Relaxed structures: ZrSSe

Sheets with different numbers of (0001) layers were taken from layered ZrSSe, stacked as in the bulk. Indices refer to the conventional cell of the ordered crystal (P-3m1). Each sheet stands free in vacuum, and its atoms and in-plane lattice relaxed.

A sheet of ZrSSe (P-3m1), 1 layer, relaxed in PBE+D3(BJ) (VASP):
3
Lattice="3.7019 0 0 -1.851 3.2059 0 0 0 16.0528" pbc="T T F"
S 1.851 1.069 6.502
Zr 0 0 7.904
Se 0 2.137 9.552

A sheet of ZrSSe (P-3m1), 2 layers, relaxed in PBE+D3(BJ) (VASP):
6
Lattice="3.695 0 0 -1.8475 3.2 0 0 0 21.9496" pbc="T T F"
S 1.848 1.067 6.487
Zr 0 0 7.893
Se 0 2.133 9.54
Se 1.848 1.067 12.41
Zr 0 0 14.057
S 0 2.133 15.463

A sheet of ZrSSe (P-3m1), 3 layers, relaxed in PBE+D3(BJ) (VASP):
9
Lattice="3.6927 0 0 -1.8463 3.1979 0 0 0 27.8094" pbc="T T F"
S 1.846 1.066 6.483
Zr 0 0 7.89
Se 0 2.132 9.538
Se 1.846 1.066 12.398
Zr 0 0 14.044
S 0 2.132 15.448
S 1.846 1.066 18.273
Zr 0 0 19.675
Se 0 2.132 21.326

A sheet of ZrSSe (P-3m1), 4 layers, relaxed in PBE+D3(BJ) (VASP):
12
Lattice="3.6915 0 0 -1.8458 3.197 0 0 0 33.7062" pbc="T T F"
S 1.846 1.066 6.484
Zr 0 0 7.891
Se 0 2.131 9.539
Se 1.846 1.066 12.397
Zr 0 0 14.043
S 0 2.131 15.447
S 1.846 1.066 18.259
Zr 0 0 19.663
Se 0 2.131 21.31
Se 1.846 1.066 24.167
Zr 0 0 25.815
S 0 2.131 27.222
